Trigonal Al4PBi2Sb from first principles

Al4PBi2Sb was derived from Al4PAs2Sb (P3m1; itself made from AlAs by substitution) by replacing As by Bi.

Structure relaxed by PBE in the program VASP. Relaxed separately: the machine-learned potential SevenNet-0 and r2SCAN (VASP).

Computing times, on virtual CPUs of a shared server
Method | k-points | One run
PBE (VASP) | 11×11×3 | 2.6 min on 1 CPU
r2SCAN (VASP) | 11×11×3 | 3.6 min on 1 CPU
HSE06 (VASP) | 6×6×2 | 4.2 min on 6 CPUs
SevenNet-0 | n/a | under 1 s on 1 CPU
One run is the wall time to compute the 8-atom cell from scratch, at fixed geometry with those k-points, plus any analysis of its bands, orbitals and charges, which differs between methods.

The density of states is a broadened average over interpolated bands, and can be 20% or more from the value at the Fermi level itself. The formation energy's elemental references include orthorhombic P.

The crystal is trigonal (P3m1). Its primitive cell in POSCAR format:
Al4PBi2Sb
1.0
4.33 0 0
-2.165 3.7498 0
0 0 14.3095
Al P Bi Sb
4 1 2 1
Direct
0.6667 0.3333 0.9955
0 0 0.2622
0.6667 0.3333 0.5178
0 0 0.7284
0.6667 0.3333 0.6857
0.6667 0.3333 0.189
0 0 0.9228
0 0 0.4506

Property | PBE | SevenNet-0 | r2SCAN
Formation energy (eV/atom) | −0.074 | −0.087 | n/a
Volume per atom (Å³) | 29.04 | 29.01 | 28.46
Bulk modulus (GPa) | 48 | 47 | 54
Density of states at E_F (states/eV per atom) | 0.05 | n/a | 0.02
Shear modulus (GPa) | 25 | 16 | 30
Debye temperature from elasticity (K) | 246 | 198 | 266
Highest phonon at Γ (cm⁻¹) | 395 | 404 | 411

It has no band gap in PBE.

At 0 K, PBE finds no imaginary vibration at the zone centre.